Relaxed structures: YNiCu

The outermost plane of Cu on both faces of a (110) film of YNiCu was replaced by Zn, Ag or Au. The film has 21 atoms in its cell. They relaxed, at the in-plane lattice that an earlier step gave it.

A (110) film of YNiCu, about 9 Å thick (on the ordered crystal's own axes), relaxed in PBEsol:
21
Lattice="5.4037 0 0 0 7.1033 0 0 0 21.0649" pbc="T T F"
Y 3.511 5.563 6.561
Cu 0.943 4.173 6.943
Ni 0.858 6.447 7.028
Cu 4.483 2.958 7.783
Ni 4.498 0.578 7.928
Y 1.752 1.649 7.895
Cu 2.739 4.146 8.9
Ni 2.804 6.512 9.034
Y 0.092 5.417 9.373
Ni 1.421 0.594 10.532
Y 4.123 1.655 10.532
Cu 1.421 2.95 10.532
Y 2.751 5.417 11.692
Ni 0.039 6.512 12.031
Cu 0.104 4.146 12.165
Ni 3.748 0.578 13.136
Y 1.091 1.649 13.169
Cu 3.764 2.958 13.282
Ni 1.985 6.447 14.037
Cu 1.9 4.173 14.121
Y 4.735 5.563 14.504

A (110) film of YNiCu, about 9 Å thick (on the ordered crystal's own axes), relaxed in r2SCAN:
21
Lattice="5.4037 0 0 0 7.1033 0 0 0 21.0649" pbc="T T F"
Y 3.397 5.553 6.486
Cu 0.836 4.177 6.834
Ni 0.727 6.456 6.878
Cu 4.413 2.945 7.708
Y 1.692 1.641 7.85
Ni 4.426 0.579 7.857
Cu 2.737 4.147 8.9
Ni 2.807 6.514 9.048
Y 0.097 5.424 9.303
Ni 1.421 0.599 10.532
Y 4.123 1.658 10.532
Cu 1.421 2.95 10.532
Y 2.746 5.424 11.762
Ni 0.036 6.514 12.017
Cu 0.106 4.147 12.165
Ni 3.82 0.579 13.208
Y 1.151 1.641 13.215
Cu 3.834 2.945 13.357
Cu 2.007 4.177 14.231
Ni 2.116 6.456 14.187
Y 4.849 5.553 14.579

A (110) film of YNiCu, about 9 Å thick (on the ordered crystal's own axes), with Zn for the outermost Cu, relaxed in PBEsol:
21
Lattice="5.4037 0 0 0 7.1033 0 0 0 20.9423" pbc="T T F"
Y 3.352 5.629 6.517
Zn 0.774 4.149 6.555
Ni 0.703 6.444 6.822
Cu 4.41 2.943 7.623
Ni 4.442 0.597 7.874
Y 1.694 1.633 7.878
Cu 2.803 4.13 8.905
Ni 2.829 6.495 9.044
Y 0.131 5.413 9.233
Ni 1.421 0.596 10.471
Y 4.123 1.665 10.471
Cu 1.421 2.957 10.471
Y 2.712 5.413 11.71
Ni 0.014 6.495 11.899
Cu 0.04 4.13 12.038
Ni 3.804 0.597 13.068
Y 1.149 1.633 13.065
Cu 3.837 2.943 13.32
Ni 2.14 6.444 14.121
Zn 2.069 4.149 14.387
Y 4.895 5.629 14.426

A (110) film of YNiCu, about 9 Å thick (on the ordered crystal's own axes), with Zn for the outermost Cu, relaxed in r2SCAN:
21
Lattice="5.4037 0 0 0 7.1033 0 0 0 20.9423" pbc="T T F"
Zn 0.497 4.157 6.294
Y 3.114 5.595 6.509
Ni 0.477 6.46 6.587
Cu 4.315 2.927 7.563
Ni 4.361 0.594 7.803
Y 1.615 1.658 7.829
Cu 2.877 4.135 9.006
Y 0.184 5.411 9.092
Ni 2.882 6.502 9.107
Ni 1.421 0.589 10.471
Y 4.123 1.669 10.471
Cu 1.421 2.946 10.471
Y 2.659 5.411 11.85
Ni 5.364 6.502 11.836
Cu 5.37 4.135 11.936
Ni 3.886 0.594 13.14
Y 1.228 1.658 13.113
Cu 3.932 2.927 13.379
Y 5.132 5.595 14.434
Ni 2.366 6.46 14.355
Zn 2.346 4.157 14.649

A (110) film of YNiCu, about 9 Å thick (on the ordered crystal's own axes), with Ag for the outermost Cu, relaxed in PBEsol:
21
Lattice="5.4037 0 0 0 7.1033 0 0 0 20.9423" pbc="T T F"
Ag 0.604 4.066 6.179
Y 3.208 5.573 6.625
Ni 0.613 6.515 6.678
Cu 4.377 2.942 7.718
Ni 4.441 0.605 7.835
Y 1.696 1.663 7.863
Y 0.275 5.413 9.074
Cu 2.973 4.162 9.151
Ni 2.957 6.516 9.153
Ni 1.421 0.582 10.471
Y 4.123 1.662 10.471
Cu 1.421 2.93 10.471
Cu 5.274 4.162 11.791
Ni 5.29 6.516 11.79
Y 2.568 5.413 11.868
Ni 3.806 0.605 13.107
Y 1.147 1.663 13.079
Cu 3.87 2.942 13.225
Y 5.039 5.573 14.317
Ni 2.23 6.515 14.265
Ag 2.239 4.066 14.763

A (110) film of YNiCu, about 9 Å thick (on the ordered crystal's own axes), with Ag for the outermost Cu, relaxed in r2SCAN:
21
Lattice="5.4037 0 0 0 7.1033 0 0 0 20.9423" pbc="T T F"
Ag 0.509 4.047 6.034
Y 3.135 5.57 6.547
Ni 0.531 6.494 6.605
Cu 4.328 2.946 7.658
Ni 4.394 0.607 7.772
Y 1.65 1.671 7.813
Y 0.244 5.417 9.047
Cu 2.944 4.17 9.113
Ni 2.931 6.527 9.116
Ni 1.421 0.585 10.471
Y 4.123 1.666 10.471
Cu 1.421 2.933 10.471
Cu 5.303 4.17 11.829
Ni 5.316 6.527 11.826
Y 2.599 5.417 11.895
Y 1.193 1.671 13.129
Ni 3.853 0.607 13.171
Cu 3.919 2.946 13.284
Ni 2.312 6.494 14.337
Y 5.111 5.57 14.396
Ag 2.334 4.047 14.908

A (110) film of YNiCu, about 9 Å thick (on the ordered crystal's own axes), with Au for the outermost Cu, relaxed in PBEsol:
21
Lattice="5.4037 0 0 0 7.1033 0 0 0 20.9423" pbc="T T F"
Au 0.68 4.126 6.423
Y 3.26 5.533 6.558
Ni 0.67 6.574 6.73
Cu 4.352 2.9 7.727
Ni 4.41 0.575 7.836
Y 1.682 1.685 7.828
Cu 2.922 4.153 9.097
Y 0.215 5.419 9.125
Ni 2.869 6.505 9.078
Ni 1.421 0.59 10.471
Y 4.123 1.625 10.471
Cu 1.421 2.926 10.471
Cu 5.324 4.153 11.845
Y 2.628 5.419 11.817
Ni 5.378 6.505 11.864
Ni 3.837 0.575 13.106
Y 1.161 1.685 13.114
Cu 3.895 2.9 13.216
Ni 2.173 6.574 14.212
Y 4.987 5.533 14.384
Au 2.163 4.126 14.519

A (110) film of YNiCu, about 9 Å thick (on the ordered crystal's own axes), with Au for the outermost Cu, relaxed in r2SCAN:
21
Lattice="5.4037 0 0 0 7.1033 0 0 0 20.9423" pbc="T T F"
Au 0.578 4.114 6.281
Y 3.168 5.526 6.51
Ni 0.569 6.574 6.606
Cu 4.309 2.903 7.687
Ni 4.367 0.579 7.774
Y 1.645 1.683 7.777
Cu 2.941 4.16 9.118
Y 0.229 5.423 9.058
Ni 2.89 6.511 9.086
Ni 1.421 0.584 10.471
Y 4.123 1.633 10.471
Cu 1.421 2.923 10.471
Cu 5.306 4.16 11.824
Y 2.614 5.423 11.884
Ni 5.357 6.511 11.857
Ni 3.88 0.579 13.168
Y 1.198 1.683 13.165
Cu 3.938 2.903 13.255
Ni 2.274 6.574 14.336
Y 5.079 5.526 14.432
Au 2.265 4.114 14.662
